Relaxed structures: RbNa5As2

Films of RbNa5As2 with (010) faces were cut to different thicknesses. Each has the bulk's composition, and bare surfaces. Indices refer to the conventional cell of the ordered crystal (Immm). The in-plane lattice was held at the bulk's, and all atoms relaxed.

The (010) surface of RbNa5As2 (Immm), 4.5 Å film, relaxed in HSE06 (VASP):
8
Lattice="4.9893 0 0 0 11.4797 0 0 0 16.1535" pbc="T T F"
Na 2.495 2.395 6.569
Na 2.495 9.084 6.569
Na 0 0 8.077
As 0 2.842 8.077
Rb 2.495 5.74 8.077
As 0 8.638 8.077
Na 2.495 2.395 9.585
Na 2.495 9.084 9.585

The (010) surface of RbNa5As2 (Immm), 4.5 Å film, relaxed in PBEsol (GPAW):
8
Lattice="4.9615 0 0 0 11.3396 0 0 0 16.1535" pbc="T T F"
Na 2.481 2.348 6.561
Na 2.481 8.992 6.561
Na 0 0 8.077
As 0 2.842 8.077
Rb 2.481 5.67 8.077
As 0 8.497 8.077
Na 2.481 2.348 9.592
Na 2.481 8.992 9.592

The (010) surface of RbNa5As2 (Immm), 4.5 Å film, relaxed in r2SCAN (VASP):
8
Lattice="4.9851 0 0 0 11.4661 0 0 0 16.1535" pbc="T T F"
Na 2.493 2.432 6.565
Na 2.493 9.034 6.565
Na 0 0 8.077
As 0 2.849 8.077
Rb 2.493 5.733 8.077
As 0 8.617 8.077
Na 2.493 2.432 9.588
Na 2.493 9.034 9.588

The (010) surface of RbNa5As2 (Immm), 8.9 Å film, relaxed in HSE06 (VASP):
16
Lattice="4.9893 0 0 0 11.4797 0 0 0 20.6228" pbc="T T F"
Na 2.495 2.547 6.597
Na 2.495 8.933 6.597
Na 0 0 7.865
As 0 2.831 8.061
As 0 8.649 8.061
Rb 2.495 5.74 8.304
Na 2.495 2.189 9.673
Na 2.495 9.29 9.673
Na 0 3.55 10.949
Na 0 7.929 10.949
Rb 0 0 12.319
As 2.495 2.909 12.562
As 2.495 8.571 12.562
Na 2.495 5.74 12.757
Na 0 3.193 14.025
Na 0 8.286 14.025

The (010) surface of RbNa5As2 (Immm), 8.9 Å film, relaxed in PBEsol (GPAW):
16
Lattice="4.9615 0 0 0 11.3396 0 0 0 20.6228" pbc="T T F"
Na 2.481 2.514 6.594
Na 2.481 8.826 6.594
Na 0 0 7.869
As 0 2.826 8.075
As 0 8.513 8.075
Rb 2.481 5.67 8.33
Na 2.481 2.125 9.675
Na 2.481 9.214 9.675
Na 0 3.544 10.947
Na 0 7.795 10.947
Rb 0 0 12.293
As 2.481 2.843 12.548
As 2.481 8.496 12.548
Na 2.481 5.67 12.754
Na 0 3.156 14.029
Na 0 8.184 14.029

The (010) surface of RbNa5As2 (Immm), 8.9 Å film, relaxed in r2SCAN (VASP):
16
Lattice="4.9851 0 0 0 11.4661 0 0 0 20.6228" pbc="T T F"
Na 2.493 2.533 6.587
Na 2.493 8.933 6.587
Na 0 0 7.876
As 0 2.827 8.075
As 0 8.639 8.075
Rb 2.493 5.733 8.318
Na 2.493 2.194 9.664
Na 2.493 9.272 9.664
Na 0 3.539 10.959
Na 0 7.927 10.959
Rb 0 0 12.305
As 2.493 2.906 12.548
As 2.493 8.56 12.548
Na 2.493 5.733 12.746
Na 0 3.2 14.036
Na 0 8.266 14.036

The (010) surface of RbNa5As2 (Immm), 13.4 Å film, relaxed in HSE06 (VASP):
24
Lattice="4.9893 0 0 0 11.4797 0 0 0 25.0922" pbc="T T F"
Na 2.495 2.531 6.596
Na 2.495 8.948 6.596
Na 0 0 7.879
As 0 2.83 8.055
As 0 8.65 8.055
Rb 2.495 5.74 8.265
Na 2.495 2.155 9.667
Na 2.495 9.325 9.667
Na 0 3.44 10.962
Na 0 8.04 10.962
Rb 0 0 12.546
As 2.495 2.912 12.546
Na 2.495 5.74 12.546
As 2.495 8.568 12.546
Na 0 3.44 14.13
Na 0 8.04 14.13
Na 2.495 2.155 15.426
Na 2.495 9.325 15.426
Rb 2.495 5.74 16.827
As 0 2.83 17.037
As 0 8.65 17.037
Na 0 0 17.213
Na 2.495 2.531 18.496
Na 2.495 8.948 18.496

The (010) surface of RbNa5As2 (Immm), 13.4 Å film, relaxed in PBEsol (GPAW):
24
Lattice="4.9615 0 0 0 11.3396 0 0 0 25.0922" pbc="T T F"
Na 2.481 2.491 6.591
Na 2.481 8.849 6.591
Na 0 0 7.898
As 0 2.827 8.069
As 0 8.513 8.069
Rb 2.481 5.67 8.275
Na 2.481 2.101 9.671
Na 2.481 9.239 9.671
Na 0 3.435 10.965
Na 0 7.905 10.965
Rb 0 0 12.546
As 2.481 2.846 12.546
Na 2.481 5.67 12.546
As 2.481 8.493 12.546
Na 0 3.435 14.127
Na 0 7.905 14.127
Na 2.481 2.101 15.421
Na 2.481 9.239 15.421
Rb 2.481 5.67 16.817
As 0 2.827 17.024
As 0 8.513 17.024
Na 0 0 17.194
Na 2.481 2.491 18.501
Na 2.481 8.849 18.501

The (010) surface of RbNa5As2 (Immm), 13.4 Å film, relaxed in r2SCAN (VASP):
24
Lattice="4.9851 0 0 0 11.4661 0 0 0 25.0922" pbc="T T F"
Na 2.493 2.526 6.59
Na 2.493 8.94 6.59
Na 0 0 7.885
As 0 2.817 8.073
As 0 8.649 8.073
Rb 2.493 5.733 8.293
Na 2.493 2.144 9.666
Na 2.493 9.322 9.666
Na 0 3.416 10.966
Na 0 8.05 10.966
Rb 0 0 12.546
As 2.493 2.908 12.546
Na 2.493 5.733 12.546
As 2.493 8.559 12.546
Na 0 3.416 14.126
Na 0 8.05 14.126
Na 2.493 2.144 15.427
Na 2.493 9.322 15.427
Rb 2.493 5.733 16.799
As 0 2.817 17.019
As 0 8.649 17.019
Na 0 0 17.207
Na 2.493 2.526 18.502
Na 2.493 8.94 18.502
